Relaxed structures: Ge2Si5C5

Hydrostatic pressure was applied to Ge2Si5C5. The atoms and the lattice relaxed at each pressure.

Ge2Si5C5 (Cm), unstable to distortion according to a learned potential, relaxed in r2SCAN (VASP) (doubtful):
{"group": "Cm", "cell": {"a": 19.953, "b": 2.586, "c": 6.788, "beta": 109.01}, "sites": [["C", "2a", 0.321, 0.5, 0.1321], ["C", "2a", 0.4555, 0, 0.0538], ["C", "2a", 0.461, 0.5, 0.5565], ["C", "2a", 0.4889, 0.5, 0.0603], ["C", "2a", 0.4943, 0, 0.6004], ["Ge", "2a", 0.1442, 0, 0.4511], ["Ge", "2a", 0.3529, 0.5, 0.4412], ["Si", "2a", 0.0851, 0, 0.0709], ["Si", "2a", 0.0946, 0.5, 0.7553], ["Si", "2a", 0.2259, 0.5, 0.9406], ["Si", "2a", 0.2678, 0, 0.6764], ["Si", "2a", 0.3586, 0, 0.0115]]}

Ge2Si5C5 (Cm), unstable to distortion according to a learned potential, relaxed in PBE (VASP):
{"group": "Cm", "cell": {"a": 19.936, "b": 2.597, "c": 6.881, "beta": 108.73}, "sites": [["C", "2a", 0.0067, 0.5, 0.4004], ["C", "2a", 0.0099, 0, 0.9383], ["C", "2a", 0.0395, 0, 0.444], ["C", "2a", 0.0432, 0.5, 0.9456], ["C", "2a", 0.1795, 0, 0.8691], ["Ge", "2a", 0.1483, 0, 0.5615], ["Ge", "2a", 0.3561, 0.5, 0.5462], ["Si", "2a", 0.141, 0.5, 0.9884], ["Si", "2a", 0.2318, 0.5, 0.3214], ["Si", "2a", 0.2749, 0, 0.0591], ["Si", "2a", 0.4061, 0, 0.2481], ["Si", "2a", 0.4129, 0.5, 0.928]]}

Ge2Si5C5 (Cm), at 4 GPa, relaxed in r2SCAN (VASP) (doubtful: the cells may differ in a second way, such as a distortion that only some of them made, so their differences needn't come from the stated change):
{"group": "Cm", "cell": {"a": 17.912, "b": 2.617, "c": 6.614, "beta": 101.66}, "sites": [["C", "2a", 0.0014, 0, 0.9278], ["C", "2a", 0.0125, 0.5, 0.4151], ["C", "2a", 0.0372, 0.5, 0.9409], ["C", "2a", 0.0469, 0, 0.4551], ["C", "2a", 0.1878, 0, 0.8633], ["Ge", "2a", 0.1567, 0, 0.5625], ["Ge", "2a", 0.3491, 0.5, 0.5451], ["Si", "2a", 0.144, 0.5, 0.9846], ["Si", "2a", 0.2245, 0.5, 0.3248], ["Si", "2a", 0.2873, 0, 0.0257], ["Si", "2a", 0.3934, 0.5, 0.9165], ["Si", "2a", 0.4091, 0, 0.2887]]}

Ge2Si5C5 (Cm), at 4 GPa, relaxed in PBE (VASP) (doubtful: the cells may differ in a second way, such as a distortion that only some of them made, so their differences needn't come from the stated change):
{"group": "Cm", "cell": {"a": 18.167, "b": 2.625, "c": 6.645, "beta": 102.39}, "sites": [["C", "2a", 0.0027, 0, 0.9297], ["C", "2a", 0.0121, 0.5, 0.4136], ["C", "2a", 0.0376, 0.5, 0.9405], ["C", "2a", 0.0461, 0, 0.4514], ["C", "2a", 0.1868, 0, 0.8597], ["Ge", "2a", 0.1562, 0, 0.5574], ["Ge", "2a", 0.3497, 0.5, 0.5506], ["Si", "2a", 0.1438, 0.5, 0.9818], ["Si", "2a", 0.2256, 0.5, 0.3215], ["Si", "2a", 0.2851, 0, 0.0269], ["Si", "2a", 0.3959, 0.5, 0.9282], ["Si", "2a", 0.4085, 0, 0.2887]]}

Ge2Si5C5 (Cm), at 4 GPa, relaxed in LDA (CP2K):
{"group": "Cm", "cell": {"a": 17.896, "b": 2.596, "c": 6.486, "beta": 102.04}, "sites": [["C", "2a", 0.3133, 0.5, 0.139], ["C", "2a", 0.4531, 0.5, 0.5489], ["C", "2a", 0.4627, 0, 0.0613], ["C", "2a", 0.4875, 0, 0.587], ["C", "2a", 0.4978, 0.5, 0.0729], ["Ge", "2a", 0.1505, 0, 0.4499], ["Ge", "2a", 0.3441, 0.5, 0.4411], ["Si", "2a", 0.0912, 0.5, 0.711], ["Si", "2a", 0.1044, 0, 0.0751], ["Si", "2a", 0.2145, 0.5, 0.974], ["Si", "2a", 0.2745, 0, 0.6743], ["Si", "2a", 0.3566, 0, 0.0156]]}

Ge2Si5C5 (Cm), at 8 GPa, relaxed in r2SCAN (VASP) (doubtful: the cells may differ in a second way, such as a distortion that only some of them made, so their differences needn't come from the stated change):
{"group": "Cm", "cell": {"a": 17.785, "b": 2.602, "c": 6.506, "beta": 101.23}, "sites": [["C", "2a", 0.0011, 0, 0.9265], ["C", "2a", 0.0124, 0.5, 0.414], ["C", "2a", 0.0371, 0.5, 0.9395], ["C", "2a", 0.0471, 0, 0.4535], ["C", "2a", 0.1881, 0, 0.8617], ["Ge", "2a", 0.1568, 0, 0.5599], ["Ge", "2a", 0.3489, 0.5, 0.5486], ["Si", "2a", 0.1438, 0.5, 0.9858], ["Si", "2a", 0.2254, 0.5, 0.3242], ["Si", "2a", 0.2868, 0, 0.0262], ["Si", "2a", 0.3935, 0.5, 0.9212], ["Si", "2a", 0.4089, 0, 0.289]]}

Ge2Si5C5 (Cm), at 8 GPa, relaxed in PBE (VASP) (doubtful: the cells may differ in a second way, such as a distortion that only some of them made, so their differences needn't come from the stated change):
{"group": "Cm", "cell": {"a": 17.983, "b": 2.608, "c": 6.534, "beta": 101.72}, "sites": [["C", "2a", 0.3125, 0.5, 0.1411], ["C", "2a", 0.4536, 0.5, 0.5489], ["C", "2a", 0.4628, 0, 0.0615], ["C", "2a", 0.4879, 0, 0.5865], ["C", "2a", 0.4979, 0.5, 0.0728], ["Ge", "2a", 0.1509, 0, 0.4467], ["Ge", "2a", 0.3436, 0.5, 0.4443], ["Si", "2a", 0.0916, 0.5, 0.7101], ["Si", "2a", 0.1046, 0, 0.0705], ["Si", "2a", 0.2145, 0.5, 0.9731], ["Si", "2a", 0.2738, 0, 0.6784], ["Si", "2a", 0.3564, 0, 0.0159]]}

Ge2Si5C5 (Cm), at 8 GPa, relaxed in LDA (CP2K):
{"group": "Cm", "cell": {"a": 17.738, "b": 2.582, "c": 6.381, "beta": 101.37}, "sites": [["C", "2a", 0.0018, 0, 0.925], ["C", "2a", 0.0125, 0.5, 0.4126], ["C", "2a", 0.0371, 0.5, 0.9371], ["C", "2a", 0.0471, 0, 0.4505], ["C", "2a", 0.1873, 0, 0.8603], ["Ge", "2a", 0.156, 0, 0.5574], ["Ge", "2a", 0.3491, 0.5, 0.5526], ["Si", "2a", 0.1433, 0.5, 0.9865], ["Si", "2a", 0.2261, 0.5, 0.3256], ["Si", "2a", 0.2856, 0, 0.0258], ["Si", "2a", 0.3954, 0.5, 0.9269], ["Si", "2a", 0.4088, 0, 0.2897]]}

Ge2Si5C5 (Cm), at 12 GPa, relaxed in r2SCAN (VASP) (doubtful: the cells may differ in a second way, such as a distortion that only some of them made, so their differences needn't come from the stated change):
{"group": "Cm", "cell": {"a": 17.63, "b": 2.588, "c": 6.413, "beta": 100.51}, "sites": [["C", "2a", 0.3113, 0.5, 0.1385], ["C", "2a", 0.4528, 0.5, 0.5466], ["C", "2a", 0.4631, 0, 0.0617], ["C", "2a", 0.4875, 0, 0.5865], ["C", "2a", 0.4993, 0.5, 0.0753], ["Ge", "2a", 0.1515, 0, 0.4499], ["Ge", "2a", 0.3431, 0.5, 0.4407], ["Si", "2a", 0.0909, 0.5, 0.7113], ["Si", "2a", 0.1068, 0, 0.0778], ["Si", "2a", 0.2133, 0.5, 0.9735], ["Si", "2a", 0.2739, 0, 0.676], ["Si", "2a", 0.3563, 0, 0.0121]]}

Ge2Si5C5 (Cm), at 12 GPa, relaxed in PBE (VASP) (doubtful: the cells may differ in a second way, such as a distortion that only some of them made, so their differences needn't come from the stated change):
{"group": "Cm", "cell": {"a": 17.82, "b": 2.594, "c": 6.434, "beta": 100.98}, "sites": [["C", "2a", 0.0017, 0, 0.9248], ["C", "2a", 0.012, 0.5, 0.4133], ["C", "2a", 0.0371, 0.5, 0.937], ["C", "2a", 0.0464, 0, 0.451], ["C", "2a", 0.1881, 0, 0.8587], ["Ge", "2a", 0.1563, 0, 0.5551], ["Ge", "2a", 0.3486, 0.5, 0.5551], ["Si", "2a", 0.1436, 0.5, 0.9868], ["Si", "2a", 0.2268, 0.5, 0.3219], ["Si", "2a", 0.2857, 0, 0.0262], ["Si", "2a", 0.3952, 0.5, 0.9301], ["Si", "2a", 0.4085, 0, 0.2899]]}

Ge2Si5C5 (Cm), at 12 GPa, relaxed in LDA (CP2K):
{"group": "Cm", "cell": {"a": 17.648, "b": 2.571, "c": 6.253, "beta": 100.6}, "sites": [["C", "2a", 0.0019, 0, 0.9227], ["C", "2a", 0.0123, 0.5, 0.412], ["C", "2a", 0.0373, 0.5, 0.9346], ["C", "2a", 0.0469, 0, 0.4489], ["C", "2a", 0.1875, 0, 0.8591], ["Ge", "2a", 0.1554, 0, 0.5545], ["Ge", "2a", 0.3485, 0.5, 0.5567], ["Si", "2a", 0.143, 0.5, 0.9891], ["Si", "2a", 0.2271, 0.5, 0.3255], ["Si", "2a", 0.285, 0, 0.0241], ["Si", "2a", 0.3963, 0.5, 0.9322], ["Si", "2a", 0.4088, 0, 0.2908]]}

Ge2Si5C5 (Cm), at 16 GPa, relaxed in r2SCAN (VASP) (doubtful):
{"group": "Cm", "cell": {"a": 17.5, "b": 2.577, "c": 6.319, "beta": 99.73}, "sites": [["C", "2a", 0.0005, 0, 0.9229], ["C", "2a", 0.0124, 0.5, 0.4129], ["C", "2a", 0.0369, 0.5, 0.9369], ["C", "2a", 0.0472, 0, 0.453], ["C", "2a", 0.189, 0, 0.8612], ["Ge", "2a", 0.1565, 0, 0.5582], ["Ge", "2a", 0.3481, 0.5, 0.552], ["Si", "2a", 0.1436, 0.5, 0.9907], ["Si", "2a", 0.2269, 0.5, 0.3241], ["Si", "2a", 0.2865, 0, 0.0259], ["Si", "2a", 0.3932, 0.5, 0.9239], ["Si", "2a", 0.4092, 0, 0.2883]]}

Ge2Si5C5 (Cm), at 16 GPa, relaxed in LDA (CP2K):
{"group": "Cm", "cell": {"a": 17.513, "b": 2.563, "c": 6.132, "beta": 99.26}, "sites": [["C", "2a", 0.3121, 0.5, 0.1417], ["C", "2a", 0.4532, 0.5, 0.552], ["C", "2a", 0.4626, 0, 0.0674], ["C", "2a", 0.4877, 0, 0.5884], ["C", "2a", 0.4981, 0.5, 0.0799], ["Ge", "2a", 0.1527, 0, 0.4401], ["Ge", "2a", 0.3451, 0.5, 0.4468], ["Si", "2a", 0.0907, 0.5, 0.7077], ["Si", "2a", 0.1033, 0, 0.0649], ["Si", "2a", 0.2152, 0.5, 0.9787], ["Si", "2a", 0.272, 0, 0.6753], ["Si", "2a", 0.3572, 0, 0.0072]]}
